Computed properties of BeZn4S5 (R3m)

This crystal was derived from BeZn4Te5 (R3m; itself made from ZnTe by substitution) by replacing Te by S.

How was it computed?
The geometry is from r2SCAN (our DFT code, 500 eV cutoff) under symmetry constraints. Single-point runs followed with the hybrid HSE06 (VASP).

Computing times, on virtual CPUs of a shared AMD EPYC server
Method | k-points | One run
r2SCAN (our DFT code) | 8×8×8 | 2.2 min on 1 CPU
HSE06 (VASP) | 4×4×4 | not given
One run is the wall time to compute the 10-atom cell from scratch, at fixed geometry with those k-points, plus any analysis of its bands, orbitals and charges, which differs between methods. Semilocal runs correct the energies, forces and stresses of HSE06 (VASP) for a coarse k-mesh, and a single run's time leaves them out.

The formation energy's elemental references include the S8 molecule. For the thermal conductivity, force constants were fitted to randomly displaced supercells, with k-meshes of their own, for the phonons' Boltzmann equation with three-phonon, four-phonon and isotope scattering. The crystal is perfect, ordered and at its 0 K volume, and conduction and scattering by electrons are left out. With r2SCAN or PBEsol, half of about 90 measured crystals came within a fifth and nine in ten within a factor of 2, not counting the softest and most anharmonic, for which no value is given. A random alloy can conduct several times less than an ordered one, and tens of times less if its masses differ widely. A learned potential lacks long-range dipole forces, and is typically 10 to 25% from DFT. The HSE06 k-mesh is coarse, which can put its gap about 0.05 eV off.

Where are the atoms?
The crystal is trigonal, R3m (No. 160, hexagonal axes), with a = 3.740 Å, c = 45.938 Å. Its sites are Be 3a (0, 0, 0.5006); Zn 3a (0, 0, 0.2992), 3a (0, 0, 0.8973), 3a (0, 0, 0.1030), 3a (0, 0, 0.7010); S 3a (0, 0, 0.9478), 3a (0, 0, 0.5461), 3a (0, 0, 0.1537), 3a (0, 0, 0.7516), 3a (0, 0, 0.3497).

What is known of its stability?
At 0 K, r2SCAN finds no imaginary vibration at the zone centre.

What does the calculation predict?
Band gap (eV): r2SCAN gives 3.05, HSE06 gives 3.74
Formation energy (eV/atom): r2SCAN gives −1.015
Volume per atom (Å³): r2SCAN gives 18.55
Mean lattice thermal conductivity at 300 K (W/(m K)): r2SCAN gives 17.8

In r2SCAN the gap is direct; the valence edge is mainly S p; the conduction edge is mainly Zn s and S s. The machine-learned potential PET-OMAD-S disagrees on the mean lattice thermal conductivity at 300 K, giving 22.4 W/(m K).